Crystal record: Ge2Sn3SiN8 (Cm)

This crystal was modelled from GeSi2N4 (R3m; itself made from Si3N4 by substitution) by replacing 75% of the Si by Sn in an ordered pattern.

Method
Structure relaxed by PBE in a DFT program. Also run on that structure: the hybrid HSE06. Relaxed separately: the machine-learned potential PET-OMat-S.

Computing times, on virtual CPUs of a shared Intel Xeon (Granite Rapids) server
Method | k-points | One run
PBE | 6×6×6 | 4.7 min on 1 CPU
HSE06 | 3×3×3 | 5.6 min on 1 CPU
PET-OMat-S | n/a | under 1 s on 1 CPU
One run is the wall time to compute the 14-atom cell from scratch, at fixed geometry with those k-points, plus any analysis of its bands, orbitals and charges, which differs between methods.

Structure
The crystal is monoclinic (Cm). Its primitive cell in extended XYZ format, in Å:
14
Lattice="-4.9829 3.0883 1.768 -4.9807 0 -3.5297 -4.9829 -3.0883 1.768" pbc="T T T"
N -10.619 1.398 -0.921
N -8.039 1.321 0.902
N -8.123 0 -1.554
N -5.804 0 0.162
N -10.54 0 1.66
N -12.973 0 -0.137
N -8.039 -1.321 0.902
N -10.619 -1.398 -0.921
Si -6.872 0 1.736
Sn -6.845 -1.546 -0.885
Sn -6.845 1.546 -0.885
Sn -3.753 0 0.039
Ge -9.32 0 0.009
Ge -9.938 0 3.474

Si has 6 N at 1.90 to 2.06 Å.

Properties
Property | Method and value
Band gap (eV) | PBE gives 0.44, HSE06 gives 1.59
Formation energy (eV/atom) | PBE gives 0.122, PET-OMat-S gives 0.021
Volume per atom (Å³) | PBE gives 11.64, PET-OMat-S gives 11.63
Bulk modulus (GPa) | PET-OMat-S gives 181
Harmonic-mean electron mass (m_e) | PBE gives 0.130
Harmonic-mean hole mass (m_e) | PBE gives 0.79

In PBE the gap is direct; the valence edge is mainly N p; the conduction edge is mainly N s and Ge s.

Stability
At 0 K, PET-OMat-S finds no imaginary vibration at the zone centre. In PBE it is unstable against its elements.